PtCo4Pd (P2/m)

This crystal was derived from MnCo4Pd (P2/m; itself made from Co2Pd by substitution) by replacing Mn by Pt.

We optimised the atoms and lattice with plane-wave r2SCAN in our DFT code, keeping the symmetry. We then ran PBEsol+SOC (VASP) on the result. For comparison we relaxed it with the hybrid HSE06 (our DFT code) and PBEsol (our DFT code).

Computing times, on virtual CPUs of a shared AMD EPYC server
Method | k-points | One run
r2SCAN (our DFT code) | 9×15×6 | 91 s on 2 CPUs
PBEsol (our DFT code) | 9×15×6 | 97 s on 1 CPU
PBEsol+SOC (VASP) | 9×15×6 | not given
r2SCAN+rVV10 (our DFT code) | 9×15×6 | 63 s on 2 CPUs
HSE06 (our DFT code) | 7×12×5 | 77 s on 8 CPUs
PBEsol+DMFT (w2dynamics) | 14×8×6 | not given
One run is the wall time to compute the 6-atom cell from scratch, at fixed geometry with those k-points, plus any analysis of its bands, orbitals and charges, which differs between methods. DMFT's k-points and times are for primitive cells, which can have fewer atoms, and one run covers its bands and all the iterations of its loop.

r2SCAN tends to overstate a metal's moments. HSE06 tends to make a metal's bands too wide and its moments too large, so a GGA is often nearer to measurement. The density of states is a broadened average over interpolated bands, and can be 20% or more from the value at the Fermi level itself. Bulk PtCo4Pd was computed with parallel spins. At its relaxed geometry under PBEsol, the lower of two antiparallel starts ends about 30 meV per magnetic atom higher, and no other order was tried.

The crystal is monoclinic (P2/m). Its primitive cell in POSCAR format:
PtCo4Pd
1.0
4.5478 0 0.0006
0 2.6291 0
0.0001 0 6.2495
Pt Co Pd
1 4 1
Direct
0 0 0
0.3335 0 0.6476
0.1669 0.5 0.3476
0.8331 0.5 0.6524
0.6665 0 0.3524
0.5 0.5 0

Property | r2SCAN | HSE06 | PBEsol | PBEsol+SOC
Spin moment per atom (μB) | 1.35 | 1.56 | 1.24 | 1.24
Volume per atom (Å³) | 12.45 | 13.60 | 12.16 | n/a
Bulk modulus (GPa) | n/a | n/a | 237 | n/a
Density of states at E_F (states/eV per atom) | 0.78 | 0.33 | 0.85 | 0.90
Shear modulus (GPa) | n/a | n/a | 113 | n/a
Debye temperature from elasticity (K) | n/a | n/a | 439 | n/a

It has no band gap in r2SCAN, and the states at the Fermi level are mainly Co d. It has none in HSE06 either. The hybrid HSEsol in our DFT code has no result, as it relaxes the crystal to another structure. Dynamical mean-field theory (PBEsol+DMFT in w2dynamics; U = 7.3 eV and J = 0.88 eV on Co d; U = 5.1 eV and J = 0.7 eV on Pd d) describes the paramagnet at 600 K. Such results depend on U and J. The paramagnet is a metal whose quasiparticles are damped, so its mass enhancement is rough. It has a mass enhancement of 2.8 and unscreened d moments of up to 1.2 μB.

At 0 K, r2SCAN finds no imaginary vibration at the zone centre.